Relaxed structures: MgHg2Zn2Se5

In MgHg2Zn2Se5, one Zn atom in 10 was replaced by Cu, Cd or In. All runs used one cell of 50 atoms, in which the atoms and the lattice relaxed.

Cu substituting for Zn in MgHg2Zn2Se5 (I-4m2), 1 in 10, spin-polarized, relaxed in r2SCAN:
50
Lattice="4.1821 -8.3704 0 8.3637 4.185 0 2.0908 6.2777 14.7978" pbc="T T T"
Se 6.28 -4.183 1.476
Se 10.455 -4.185 1.473
Se 2.084 -0.002 1.476
Se 6.266 0.003 1.465
Se 10.462 -0.004 1.465
Hg 4.19 -4.176 3.118
Hg 8.372 -4.18 3.132
Hg 4.173 -0.009 3.118
Hg 8.364 0 3.101
Hg 8.356 4.179 3.132
Se 4.182 -2.093 4.775
Se 8.361 -2.079 4.763
Se 12.534 -2.085 4.758
Se 4.194 2.085 4.758
Se 8.366 2.079 4.763
Zn 6.279 -2.075 6.102
Zn 10.445 -2.074 6.1
Zn 2.091 2.093 6.059
Zn 6.283 2.074 6.1
Zn 10.449 2.075 6.102
Se 6.283 -4.191 7.396
Se 6.273 4.185 7.402
Se 10.445 4.19 7.396
Se 6.28 0 7.46
Se 10.448 0 7.46
Zn 4.165 -0.004 8.731
Cu 8.364 0 8.709
Zn 12.563 0.003 8.731
Zn 4.185 4.163 8.746
Zn 8.361 4.207 8.746
Se 8.362 -2.075 9.967
Se 8.366 2.075 9.967
Se 4.175 2.081 10.063
Se 12.546 2.092 10.053
Se 8.371 6.289 10.063
Hg 6.313 -2.084 11.646
Hg 6.318 2.094 11.645
Hg 10.414 2.084 11.646
Hg 6.227 6.276 11.645
Hg 10.455 6.277 11.718
Se 6.283 0.004 13.306
Se 10.445 -0.004 13.306
Se 6.273 4.185 13.303
Se 10.452 4.163 13.323
Se 10.457 8.392 13.323
Mg 8.364 0 14.795
Mg 4.188 4.184 14.793
Mg 8.358 4.186 14.793
Mg 12.556 4.179 14.786
Mg 8.354 8.376 14.786

Cu substituting for Zn in MgHg2Zn2Se5 (I-4m2), 1 in 10, spin-polarized, relaxed in PBEsol:
50
Lattice="4.1478 -8.2975 0 8.2932 4.1475 0 2.0727 6.2225 14.7732" pbc="T T T"
Mg 2.075 -2.079 0.001
Mg 6.219 -2.07 0.001
Se 6.224 -4.151 1.491
Se 10.368 -4.15 1.491
Se 2.071 0.001 1.491
Se 6.219 0.006 1.492
Se 10.368 -0.008 1.492
Hg 4.152 -4.145 3.12
Hg 8.296 -4.147 3.125
Hg 4.142 -0.004 3.12
Hg 8.294 -0.001 3.122
Hg 8.292 4.145 3.125
Se 12.437 -2.073 4.749
Se 4.15 2.071 4.749
Se 4.147 -2.075 4.754
Se 8.294 -2.073 4.753
Se 8.294 2.071 4.753
Zn 6.222 -2.055 6.083
Zn 10.365 -2.054 6.086
Zn 2.073 2.074 6.062
Zn 6.222 2.052 6.086
Zn 10.366 2.053 6.083
Se 6.226 -4.148 7.393
Se 6.248 -0.001 7.43
Se 10.339 -0.001 7.43
Se 6.22 4.148 7.393
Se 10.361 4.146 7.393
Zn 4.154 -0.007 8.707
Cu 8.294 -0.001 8.683
Zn 12.433 0.005 8.707
Zn 4.15 4.149 8.745
Zn 8.29 4.146 8.745
Se 8.298 -2.029 9.963
Se 8.29 2.027 9.963
Se 4.149 2.065 10.042
Se 12.44 2.073 10.04
Se 8.29 6.23 10.042
Hg 6.271 -2.082 11.618
Hg 6.268 2.08 11.631
Hg 10.316 2.08 11.618
Hg 6.172 6.216 11.631
Hg 10.366 6.222 11.669
Se 6.224 -0.004 13.262
Se 10.363 0.002 13.262
Se 6.22 4.148 13.276
Se 10.365 4.137 13.281
Se 10.368 8.307 13.281
Mg 8.294 -0.001 14.76
Mg 12.45 4.143 14.762
Mg 8.283 8.3 14.762

Cd substituting for Zn in MgHg2Zn2Se5 (I-4m2), 1 in 10, relaxed in r2SCAN:
50
Lattice="4.193 -8.3897 0 8.3859 4.1948 0 2.0964 6.2923 14.9193" pbc="T T T"
Mg 2.086 -2.095 0.017
Mg 6.3 -2.1 0.017
Mg 10.495 -2.095 0.012
Mg 6.276 2.095 0.012
Se 6.287 -4.202 1.477
Se 10.482 -4.195 1.484
Se 2.099 0.007 1.477
Se 6.295 0.001 1.486
Se 10.477 -0.001 1.486
Hg 4.187 -4.211 3.124
Hg 8.379 -4.17 3.121
Hg 4.199 0.016 3.124
Hg 8.386 0 3.138
Hg 8.393 4.17 3.121
Se 4.193 -2.097 4.739
Se 8.392 -2.091 4.787
Se 12.593 -2.117 4.756
Se 4.178 2.117 4.756
Se 8.38 2.091 4.787
Zn 6.274 -2.112 6.078
Zn 10.507 -2.113 6.085
Zn 2.096 2.097 6.097
Zn 6.264 2.113 6.085
Zn 10.498 2.112 6.078
Se 6.32 -4.197 7.442
Se 6.166 -0.003 7.379
Se 10.606 0.003 7.379
Se 10.452 4.196 7.442
Se 6.289 4.195 7.451
Zn 4.143 -0.019 8.794
Cd 8.386 0 8.834
Zn 12.629 0.019 8.794
Zn 4.205 4.141 8.806
Zn 8.374 4.249 8.806
Se 4.189 2.056 10.136
Se 12.579 2.097 10.137
Se 8.39 6.333 10.136
Se 8.389 -2.248 10.233
Se 8.382 2.247 10.233
Hg 6.258 -2.125 11.821
Hg 6.25 2.118 11.82
Hg 10.514 2.125 11.821
Hg 6.328 6.272 11.82
Hg 10.482 6.292 11.785
Se 6.288 -0.004 13.434
Se 10.484 0.004 13.434
Se 6.289 4.195 13.484
Se 10.495 4.218 13.463
Se 10.47 8.367 13.463
Mg 8.386 0 14.911

Cd substituting for Zn in MgHg2Zn2Se5 (I-4m2), 1 in 10, relaxed in PBEsol:
50
Lattice="4.1711 -8.3454 0 8.342 4.1726 0 2.0855 6.259 14.8112" pbc="T T T"
Mg 2.074 -2.084 0.017
Mg 6.268 -2.088 0.017
Mg 10.442 -2.085 0.012
Mg 6.242 2.085 0.012
Se 6.253 -4.179 1.486
Se 10.428 -4.173 1.494
Se 2.089 0.007 1.486
Se 6.263 0.001 1.495
Se 10.421 -0.001 1.495
Hg 4.164 -4.186 3.109
Hg 8.335 -4.151 3.107
Hg 4.178 0.014 3.109
Hg 8.342 0 3.124
Hg 8.35 4.151 3.107
Se 4.171 -2.086 4.706
Se 8.347 -2.082 4.75
Se 12.527 -2.104 4.721
Se 4.157 2.104 4.721
Se 8.337 2.081 4.75
Zn 6.242 -2.102 6.035
Zn 10.451 -2.102 6.04
Zn 6.233 2.102 6.04
Zn 10.442 2.102 6.035
Zn 2.086 2.086 6.054
Se 6.135 -0.003 7.325
Se 10.549 0.003 7.325
Se 6.286 -4.175 7.39
Se 6.257 4.173 7.397
Se 10.398 4.175 7.39
Zn 4.123 -0.018 8.733
Zn 12.561 0.018 8.733
Zn 4.183 4.12 8.742
Zn 8.33 4.225 8.742
Cd 8.342 0 8.763
Se 4.169 2.048 10.066
Se 12.513 2.086 10.067
Se 8.344 6.297 10.066
Se 8.345 -2.229 10.155
Se 8.339 2.229 10.155
Hg 6.228 -2.114 11.727
Hg 6.223 2.105 11.727
Hg 10.456 2.114 11.727
Hg 6.29 6.24 11.727
Hg 10.428 6.259 11.69
Se 6.256 -0.005 13.316
Se 10.428 0.005 13.316
Se 10.441 4.196 13.345
Se 10.414 8.322 13.345
Se 6.257 4.173 13.366
Mg 8.342 0 14.803

In substituting for Zn in MgHg2Zn2Se5 (I-4m2), 1 in 10, relaxed in r2SCAN:
50
Lattice="4.1844 -8.415 0 8.368 4.2071 0 2.0918 6.3111 15.0228" pbc="T T T"
Mg 6.276 -6.311 0.015
Mg 2.084 -2.096 0.021
Mg 6.284 -2.112 0.021
Mg 10.461 -2.099 0.024
Mg 6.275 2.099 0.024
Se 6.275 -4.212 1.481
Se 10.46 -4.208 1.482
Se 2.093 0.005 1.481
Se 6.281 -0.006 1.483
Se 10.456 0.005 1.483
Hg 4.177 -4.212 3.139
Hg 8.366 -4.211 3.14
Hg 4.191 0.004 3.139
Hg 8.368 0 3.147
Hg 8.371 4.21 3.14
Se 4.184 -2.104 4.791
Se 8.371 -2.104 4.804
Se 12.562 -2.107 4.799
Se 4.174 2.106 4.799
Se 8.366 2.104 4.804
Zn 6.272 -2.155 6.1
Zn 10.471 -2.15 6.097
Zn 2.092 2.104 6.135
Zn 6.266 2.15 6.097
Zn 10.464 2.154 6.1
Se 6.182 -0.003 7.425
Se 10.555 0.002 7.425
Se 6.291 -4.214 7.495
Se 6.276 4.207 7.497
Se 10.446 4.213 7.495
Zn 4.19 4.164 8.84
Zn 8.362 4.25 8.84
Zn 4.132 -0.006 8.881
In 8.368 0 8.91
Zn 12.604 0.005 8.881
Se 4.18 2.086 10.191
Se 12.552 2.103 10.192
Se 8.372 6.328 10.191
Se 8.369 -2.226 10.303
Se 8.367 2.225 10.303
Hg 6.184 2.109 11.939
Hg 6.368 6.305 11.939
Hg 10.46 6.311 11.873
Hg 6.194 -2.123 11.952
Hg 10.542 2.122 11.952
Se 6.274 -0.002 13.544
Se 10.463 0.002 13.544
Se 10.466 4.235 13.547
Se 10.454 8.386 13.547
Se 6.276 4.207 13.563

In substituting for Zn in MgHg2Zn2Se5 (I-4m2), 1 in 10, relaxed in PBEsol:
50
Lattice="4.1633 -8.3681 0 8.326 4.1838 0 2.0814 6.276 14.9128" pbc="T T T"
Mg 6.245 -6.276 0.016
Mg 2.073 -2.085 0.02
Mg 6.253 -2.099 0.02
Mg 10.409 -2.088 0.023
Mg 6.244 2.088 0.023
Se 6.243 -4.188 1.493
Se 10.408 -4.184 1.494
Se 2.083 0.004 1.493
Se 6.249 -0.005 1.494
Se 10.403 0.005 1.494
Hg 4.156 -4.188 3.124
Hg 8.324 -4.187 3.125
Hg 4.17 0.004 3.124
Hg 8.326 0 3.13
Hg 8.328 4.186 3.125
Se 4.163 -2.092 4.753
Se 8.328 -2.092 4.765
Se 12.499 -2.095 4.76
Se 4.153 2.095 4.76
Se 8.324 2.091 4.765
Zn 6.242 -2.143 6.057
Zn 10.417 -2.138 6.052
Zn 2.081 2.092 6.089
Zn 6.235 2.138 6.052
Zn 10.41 2.143 6.057
Se 6.259 -4.192 7.441
Se 6.142 -0.003 7.363
Se 10.511 0.002 7.363
Se 6.244 4.184 7.442
Se 10.394 4.191 7.441
Zn 4.113 -0.006 8.818
In 8.326 0 8.841
Zn 12.539 0.005 8.818
Zn 4.168 4.138 8.775
Zn 8.321 4.23 8.775
Se 4.161 2.075 10.123
Se 12.489 2.092 10.124
Se 8.328 6.293 10.123
Se 8.325 -2.222 10.235
Se 8.327 2.221 10.235
Hg 6.165 2.096 11.841
Hg 6.324 6.271 11.841
Hg 10.407 6.276 11.776
Hg 6.169 -2.11 11.853
Hg 10.483 2.109 11.853
Se 6.243 -0.002 13.426
Se 10.409 0.002 13.426
Se 6.244 4.184 13.444
Se 10.414 4.212 13.428
Se 10.4 8.339 13.428
